Relaxed structures: NaIO3

Films of NaIO3 with (100) faces were cut to different thicknesses. Each has the bulk's composition, and bare surfaces. The in-plane lattice was held at the bulk's, and all atoms relaxed.

NaIO3 (Pnma), relaxed in r2SCAN+rVV10:
{"group": "Pnma", "cell": {"a": 6.336, "b": 7.922, "c": 5.699}, "sites": [["I", "4c", 0.0071, 0.25, 0.4889], ["Na", "4a", 0, 0, 0], ["O", "4c", 0.0934, 0.25, 0.7912], ["O", "8d", 0.1648, 0.0801, 0.3631]]}

The (100) surface of NaIO3 (Pnma), 6.4 Å film, relaxed in HSE06:
20
Lattice="8.1687 0 0 0 5.775 0 0 0 18.2513" pbc="T T F"
O 0.655 0.815 6.5
O 3.43 0.815 6.5
O 2.042 4.131 6.851
I 2.042 0.078 7.377
I 6.127 5.704 7.493
Na 0.145 2.853 7.579
Na 3.94 2.853 7.579
O 6.127 1.662 7.954
O 4.794 4.983 8.467
O 7.459 4.983 8.467
O 0.71 2.095 9.784
O 3.375 2.095 9.784
O 2.042 4.549 10.298
Na 4.229 5.74 10.672
Na 8.024 5.74 10.672
I 2.042 2.817 10.758
I 6.127 2.966 10.874
O 6.127 1.243 11.4
O 4.739 3.702 11.751
O 7.514 3.702 11.751

The (100) surface of NaIO3 (Pnma), 6.4 Å film, relaxed in PBEsol:
20
Lattice="7.827 0 0 0 5.8102 0 0 0 18.2513" pbc="T T F"
O 0.559 0.821 6.508
O 3.354 0.821 6.508
O 1.957 4.142 6.809
I 1.957 0.052 7.407
I 5.87 5.778 7.502
Na 0.125 2.874 7.581
Na 3.788 2.874 7.581
O 5.87 1.7 8.049
O 4.541 4.994 8.49
O 7.199 4.994 8.49
O 0.628 2.089 9.761
O 3.286 2.089 9.761
O 1.957 4.605 10.202
I 1.957 2.873 10.749
Na 4.039 5.779 10.67
Na 7.702 5.779 10.67
I 5.87 2.957 10.844
O 5.87 1.237 11.442
O 4.473 3.726 11.743
O 7.268 3.726 11.743

The (100) surface of NaIO3 (Pnma), 6.4 Å film, relaxed in r2SCAN:
20
Lattice="8.0612 0 0 0 5.7282 0 0 0 18.2513" pbc="T T F"
O 0.621 0.805 6.5
O 3.409 0.805 6.5
O 2.015 4.071 6.875
I 2.015 0.078 7.402
I 6.046 5.663 7.508
Na 0.127 2.834 7.578
Na 3.904 2.834 7.578
O 6.046 1.679 7.973
O 4.711 4.936 8.5
O 7.381 4.936 8.5
O 0.68 2.072 9.751
O 3.351 2.072 9.751
O 2.015 4.543 10.279
I 2.015 2.798 10.743
Na 4.158 5.698 10.673
Na 7.934 5.698 10.673
I 6.046 2.942 10.849
O 6.046 1.207 11.376
O 4.652 3.669 11.751
O 7.44 3.669 11.751

The (100) surface of NaIO3 (Pnma), 6.4 Å film, relaxed in r2SCAN+rVV10:
20
Lattice="7.9239 0 0 0 5.6988 0 0 0 18.2513" pbc="T T F"
O 0.589 0.797 6.511
O 3.373 0.797 6.511
O 1.981 4.042 6.883
I 1.981 0.072 7.423
I 5.943 5.641 7.518
Na 0.115 2.822 7.577
Na 3.847 2.822 7.577
O 5.943 1.683 7.996
O 4.614 4.908 8.517
O 7.272 4.908 8.517
O 0.652 2.059 9.735
O 3.31 2.059 9.735
O 1.981 4.533 10.255
I 1.981 2.791 10.734
Na 4.076 5.672 10.674
Na 7.809 5.672 10.674
I 5.943 2.922 10.829
O 5.943 1.193 11.369
O 4.551 3.646 11.74
O 7.335 3.646 11.74

The (100) surface of NaIO3 (Pnma), 9.6 Å film, relaxed in HSE06:
30
Lattice="8.1687 0 0 0 5.775 0 0 0 21.4426" pbc="T T F"
O 0.651 0.823 6.485
O 3.434 0.823 6.485
O 2.042 4.151 6.806
I 2.042 0.09 7.358
Na 0.161 2.878 7.518
Na 3.924 2.878 7.518
I 6.127 5.725 7.533
O 6.127 1.69 7.976
O 4.793 4.999 8.502
O 7.46 4.999 8.502
O 0.696 2.121 9.7
O 3.389 2.121 9.7
O 2.042 4.539 10.174
Na 0 0 10.721
Na 4.084 0 10.721
I 2.042 2.819 10.679
I 6.127 2.956 10.763
O 6.127 1.236 11.269
O 4.78 3.654 11.742
O 7.473 3.654 11.742
O 0.708 0.776 12.94
O 3.376 0.776 12.94
O 2.042 4.085 13.467
I 2.042 0.05 13.91
Na 4.245 2.897 13.925
Na 8.008 2.897 13.925
I 6.127 5.685 14.084
O 6.127 1.624 14.636
O 4.735 4.952 14.958
O 7.518 4.952 14.958

The (100) surface of NaIO3 (Pnma), 9.6 Å film, relaxed in PBEsol:
30
Lattice="7.827 0 0 0 5.8102 0 0 0 21.4426" pbc="T T F"
O 0.555 0.826 6.52
O 3.358 0.826 6.52
O 1.957 4.16 6.787
I 1.957 0.058 7.415
Na 0.14 2.893 7.547
Na 3.773 2.893 7.547
I 5.87 5.791 7.546
O 5.87 1.724 8.07
O 4.541 5.004 8.532
O 7.2 5.004 8.532
O 0.61 2.107 9.712
O 3.303 2.107 9.712
O 1.957 4.57 10.115
Na 0 0 10.721
Na 3.914 0 10.721
I 1.957 2.856 10.714
I 5.87 2.954 10.729
O 5.87 1.24 11.327
O 4.524 3.703 11.731
O 7.217 3.703 11.731
O 0.628 0.806 12.911
O 3.286 0.806 12.911
O 1.957 4.086 13.373
I 1.957 0.019 13.896
Na 4.054 2.917 13.895
Na 7.687 2.917 13.895
I 5.87 5.752 14.028
O 5.87 1.65 14.655
O 4.469 4.985 14.922
O 7.272 4.985 14.922

The (100) surface of NaIO3 (Pnma), 9.6 Å film, relaxed in r2SCAN:
30
Lattice="8.0612 0 0 0 5.7282 0 0 0 21.4426" pbc="T T F"
O 0.617 0.812 6.5
O 3.414 0.812 6.5
O 2.015 4.09 6.844
I 2.015 0.087 7.398
Na 0.14 2.856 7.535
Na 3.891 2.856 7.535
I 6.046 5.68 7.552
O 6.046 1.705 7.997
O 4.71 4.95 8.541
O 7.382 4.95 8.541
O 0.664 2.093 9.691
O 3.366 2.093 9.691
O 2.015 4.524 10.178
Na 0 0 10.721
Na 4.031 0 10.721
I 2.015 2.793 10.689
I 6.046 2.935 10.753
O 6.046 1.204 11.265
O 4.695 3.636 11.752
O 7.397 3.636 11.752
O 0.679 0.778 12.901
O 3.351 0.778 12.901
O 2.015 4.023 13.446
I 2.015 0.048 13.891
Na 4.17 2.872 13.908
Na 7.921 2.872 13.908
I 6.046 5.641 14.045
O 6.046 1.638 14.598
O 4.647 4.916 14.943
O 7.444 4.916 14.943

The (100) surface of NaIO3 (Pnma), 9.6 Å film, relaxed in r2SCAN+rVV10:
30
Lattice="7.9239 0 0 0 5.6988 0 0 0 21.4426" pbc="T T F"
O 0.585 0.808 6.529
O 3.377 0.808 6.529
O 1.981 4.065 6.869
I 1.981 0.085 7.437
Na 0.126 2.847 7.552
Na 3.836 2.847 7.552
I 5.943 5.659 7.569
O 5.943 1.71 8.028
O 4.614 4.922 8.566
O 7.272 4.922 8.566
O 0.635 2.077 9.694
O 3.327 2.077 9.694
O 1.981 4.507 10.175
Na 0 0 10.721
Na 3.962 0 10.721
I 1.981 2.781 10.702
I 5.943 2.918 10.741
O 5.943 1.192 11.267
O 4.597 3.622 11.748
O 7.289 3.622 11.748
O 0.652 0.777 12.877
O 3.31 0.777 12.877
O 1.981 3.989 13.415
I 1.981 0.039 13.874
Na 4.088 2.852 13.89
Na 7.798 2.852 13.89
I 5.943 5.614 14.006
O 5.943 1.634 14.573
O 4.547 4.891 14.914
O 7.339 4.891 14.914

The (100) surface of NaIO3 (Pnma), 12.8 Å film, relaxed in HSE06:
40
Lattice="8.1687 0 0 0 5.775 0 0 0 24.6338" pbc="T T F"
O 0.65 0.82 6.464
O 3.435 0.82 6.464
O 2.042 4.146 6.78
I 2.042 0.084 7.334
Na 0.16 2.872 7.507
Na 3.924 2.872 7.507
I 6.127 5.719 7.513
O 6.127 1.68 7.969
O 4.793 4.989 8.48
O 7.46 4.989 8.48
O 0.692 2.115 9.688
O 3.392 2.115 9.688
O 2.042 4.525 10.134
I 2.042 2.812 10.664
Na 0.016 5.76 10.672
Na 4.068 5.76 10.672
I 6.127 2.941 10.792
O 6.127 1.214 11.28
O 4.781 3.645 11.769
O 7.472 3.645 11.769
O 0.697 0.757 12.865
O 3.388 0.757 12.865
O 2.042 4.101 13.354
I 2.042 0.054 13.842
Na 4.101 2.873 13.962
Na 8.152 2.873 13.962
I 6.127 5.7 13.97
O 6.127 1.637 14.5
O 4.777 5.002 14.946
O 7.476 5.002 14.946
O 0.709 2.101 16.154
O 3.376 2.101 16.154
O 2.042 4.568 16.665
I 2.042 2.832 17.12
Na 4.244 5.76 17.127
Na 8.009 5.76 17.127
I 6.127 2.972 17.3
O 6.127 1.259 17.854
O 4.734 3.708 18.17
O 7.519 3.708 18.17

The (100) surface of NaIO3 (Pnma), 12.8 Å film, relaxed in PBEsol:
40
Lattice="7.827 0 0 0 5.8102 0 0 0 24.6338" pbc="T T F"
O 0.555 0.826 6.519
O 3.359 0.826 6.519
O 1.957 4.158 6.779
I 1.957 0.055 7.409
I 5.87 5.789 7.544
Na 0.141 2.891 7.556
Na 3.773 2.891 7.556
O 5.87 1.717 8.079
O 4.541 4.997 8.525
O 7.199 4.997 8.525
O 0.607 2.103 9.723
O 3.307 2.103 9.723
O 1.957 4.556 10.095
I 1.957 2.852 10.72
Na 0.016 5.797 10.697
Na 3.898 5.797 10.697
I 5.87 2.944 10.762
O 5.87 1.219 11.339
O 4.526 3.698 11.763
O 7.214 3.698 11.763
O 0.613 0.793 12.871
O 3.301 0.793 12.871
O 1.957 4.124 13.294
I 1.957 0.039 13.872
Na 3.929 2.892 13.937
Na 7.811 2.892 13.937
I 5.87 5.757 13.913
O 5.87 1.651 14.539
O 4.521 5.008 14.911
O 7.22 5.008 14.911
O 0.628 2.092 16.109
O 3.286 2.092 16.109
O 1.957 4.622 16.555
I 1.957 2.884 17.09
Na 4.054 5.796 17.078
Na 7.686 5.796 17.078
I 5.87 2.96 17.225
O 5.87 1.253 17.855
O 4.468 3.731 18.115
O 7.272 3.731 18.115

The (100) surface of NaIO3 (Pnma), 12.8 Å film, relaxed in r2SCAN:
40
Lattice="8.0612 0 0 0 5.7282 0 0 0 24.6338" pbc="T T F"
O 0.616 0.811 6.494
O 3.415 0.811 6.494
O 2.015 4.086 6.832
I 2.015 0.082 7.389
Na 0.14 2.852 7.537
Na 3.89 2.852 7.537
I 6.046 5.675 7.546
O 6.046 1.696 8.005
O 4.71 4.939 8.532
O 7.381 4.939 8.532
O 0.661 2.087 9.693
O 3.37 2.087 9.693
O 2.015 4.511 10.152
I 2.015 2.787 10.688
Na 0.014 5.715 10.691
Na 4.016 5.715 10.691
I 6.046 2.923 10.785
O 6.046 1.184 11.28
O 4.697 3.629 11.783
O 7.395 3.629 11.783
O 0.666 0.765 12.851
O 3.365 0.765 12.851
O 2.015 4.048 13.354
I 2.015 0.059 13.849
Na 4.045 2.85 13.943
Na 8.047 2.85 13.943
I 6.046 5.651 13.946
O 6.046 1.647 14.482
O 4.691 4.951 14.941
O 7.401 4.951 14.941
O 0.68 2.075 16.102
O 3.351 2.075 16.102
O 2.015 4.56 16.629
I 2.015 2.811 17.087
Na 4.171 5.716 17.097
Na 7.921 5.716 17.097
I 6.046 2.946 17.245
O 6.046 1.222 17.802
O 4.646 3.675 18.14
O 7.445 3.675 18.14

The (100) surface of NaIO3 (Pnma), 12.8 Å film, relaxed in r2SCAN+rVV10:
40
Lattice="7.9239 0 0 0 5.6988 0 0 0 24.6338" pbc="T T F"
O 0.584 0.802 6.538
O 3.378 0.802 6.538
O 1.981 4.057 6.873
I 1.981 0.077 7.443
Na 0.127 2.839 7.57
Na 3.835 2.839 7.57
I 5.943 5.652 7.577
O 5.943 1.699 8.049
O 4.615 4.909 8.571
O 7.271 4.909 8.571
O 0.631 2.071 9.714
O 3.331 2.071 9.714
O 1.981 4.494 10.166
I 1.981 2.776 10.717
Na 0.014 5.687 10.709
Na 3.948 5.687 10.709
I 5.943 2.908 10.78
O 5.943 1.174 11.291
O 4.599 3.618 11.787
O 7.287 3.618 11.787
O 0.637 0.769 12.847
O 3.325 0.769 12.847
O 1.981 4.023 13.343
I 1.981 0.058 13.854
Na 3.975 2.837 13.925
Na 7.91 2.837 13.925
I 5.943 5.625 13.916
O 5.943 1.644 14.468
O 4.593 4.921 14.92
O 7.292 4.921 14.92
O 0.653 2.06 16.063
O 3.309 2.06 16.063
O 1.981 4.548 16.585
I 1.981 2.802 17.057
Na 4.089 5.688 17.064
Na 7.797 5.688 17.064
I 5.943 2.926 17.191
O 5.943 1.208 17.761
O 4.546 3.652 18.096
O 7.34 3.652 18.096
